LaCuZnAl2 (I-4m2)

LaCuZnAl2 was derived from LaAuZnAl2 (I-4m2) by replacing Au by Cu.

r2SCAN: meta-GGA DFT (our DFT code), gave the structure
HSE06: hybrid DFT (our DFT code), relaxed for itself

Computing times, on virtual CPUs of a shared AMD EPYC server
Method | k-points | One run
r2SCAN (our DFT code) | 9×9×9 | 54 s on 1 CPU
r2SCAN+D4 (our DFT code) | 9×9×9 | 31 s on 1 CPU
HSE06 (our DFT code) | 7×7×7 | 51 s on 4 CPUs
One run is the wall time to compute the 5-atom cell from scratch, at fixed geometry with those k-points, plus any analysis of its bands, orbitals and charges, which differs between methods.

The plasma energy is the unscreened one, from the bands' slopes on the Fermi surface, which was sampled on a fine grid of its own, and not on the k-mesh. It is not the plasmon's energy, which is shifted by transitions between bands. Among metals that have been measured, Drude fits to optical data mostly come within 10% of such values for simple and noble metals. They are up to about 40% lower for transition metals and their compounds, and lower still for strongly correlated ones. The mean over directions is a root mean square. The product ρλ of resistivity and mean free path follows from the Fermi surface alone, which was sampled on a fine grid of its own, and not on the k-mesh. It assumes one mean free path λ for all electrons, and gives neither ρ nor λ by itself. The smaller it is, the less resistivity a thin film's or wire's surfaces add. As a guide to real films it is rough: among metals that have been measured, fits to resistivity against thickness match it for some, and are larger for most, at times tenfold. The mean over directions is a harmonic one. HSE06 tends to make a metal's bands too wide and its moments too large, so a GGA is often nearer to measurement.

The crystal is tetragonal (I-4m2). Its primitive cell in fractional coordinates:
a, b, c = 4.35, 4.35, 6.007 Å; α, β, γ = 111.23°, 111.23°, 90°
Al 0.6273 0.6273 0.2546
Al 0.3727 0.3727 0.7454
Zn 0.75 0.25 0.5
La 0 0 0
Cu 0.25 0.75 0.5

Method | Formation energy (eV/atom) | Volume per atom (Å³) | Drude plasma energy (mean over directions), in eV | Resistivity times mean free path, ρλ (mean over directions), in 10⁻¹⁶ Ω m²
r2SCAN | −0.416 | 19.53 | 5.38 | 13.1
HSE06 | −0.428 | 19.80 | n/a | n/a

It has no band gap in r2SCAN. It has none in HSE06 either.

At 0 K, PBEsol in our DFT code finds an imaginary vibration in a supercell of 135 atoms, which may only come from too few k-points, though PBEsol in the program VASP finds no imaginary vibration at the zone centre.